Relaxed structures: MnFePtNi9

In MnFePtNi9, every Pt atom was replaced by Co or Pd. Each began in the structure of MnFePtNi9, and the atoms and the lattice relaxed within its symmetry.

MnFeCoNi9 (P4mm), spin-polarized, relaxed in PBEsol (VASP):
{"group": "P4mm", "cell": {"a": 3.487, "c": 10.488}, "sites": [["Co", "1a", 0, 0, 0.0003], ["Fe", "1a", 0, 0, 0.3327], ["Mn", "1a", 0, 0, 0.6668], ["Ni", "1b", 0.5, 0.5, 0.0013], ["Ni", "1b", 0.5, 0.5, 0.3312], ["Ni", "1b", 0.5, 0.5, 0.6674], ["Ni", "2c", 0, 0.5, 0.1654], ["Ni", "2c", 0, 0.5, 0.4968], ["Ni", "2c", 0, 0.5, 0.8379]]}

MnFePdNi9 (P4mm), spin-polarized, relaxed in PBEsol (VASP):
{"group": "P4mm", "cell": {"a": 3.531, "c": 10.574}, "sites": [["Fe", "1a", 0, 0, 0.3349], ["Mn", "1a", 0, 0, 0.6639], ["Ni", "1b", 0.5, 0.5, 0.0008], ["Ni", "1b", 0.5, 0.5, 0.3361], ["Ni", "1b", 0.5, 0.5, 0.6625], ["Ni", "2c", 0, 0.5, 0.1757], ["Ni", "2c", 0, 0.5, 0.4971], ["Ni", "2c", 0, 0.5, 0.8273], ["Pd", "1a", 0, 0, 0.0014]]}
